Re4S2SeTe5 (P3m1)

Re4S2SeTe5 was built from Mo4S2SeTe5 (P3m1; itself made from MoTe2 by substitution) by replacing Mo by Re.

How was it computed?
VASP relaxed the cell in rev-vdW-DF2, with PBE PAW potentials (S, Se, Te, Re), a 450 eV cutoff, Gaussian smearing of 0.1 eV.

Computing times, on virtual CPUs of a shared server
Method | k-points | One run
rev-vdW-DF2 (VASP) | 11×11×1 | not given
r2SCAN (GPAW) | 11×11×1 | 5.6 min on 6 CPUs
One run is the wall time to compute the 12-atom cell from scratch, at fixed geometry with those k-points, plus any analysis of its bands, orbitals and charges, which differs between methods.

A machine-learned potential finds that this structure, once disturbed, distorts and gains at least 85 meV per atom. The density of states is a broadened average over interpolated bands, and can be 20% or more from the value at the Fermi level itself. The formation energy's elemental references include the S8 molecule.

Where are the atoms?
The crystal is trigonal (P3m1). Its primitive cell in extended XYZ format, in Å:
12
Lattice="1.6716 0 2.8954 1.6716 0 -2.8954 0 27.1818 0" pbc="T T T"
S 0 1.692 0
S 1.672 11.943 0.965
Se 0 18.652 0
Re 1.672 3.084 0.965
Re 0 10.551 0
Re 1.672 17.043 0.965
Re 0 23.809 0
Te 1.672 8.546 0.965
Te 0 5.092 0
Te 1.672 21.883 0.965
Te 0 15.075 0
Te 1.672 25.721 0.965

What is known of its stability?
In rev-vdW-DF2 it is unstable against its elements.

What does the calculation predict?
Formation energy (eV/atom): rev-vdW-DF2 gives 0.056
Volume per atom (Å³): rev-vdW-DF2 gives 21.93
Density of states within 0.4 eV of E_F (states/eV per atom): rev-vdW-DF2 gives 0.78

It has no band gap in rev-vdW-DF2, and the states at the Fermi level are mainly Re d.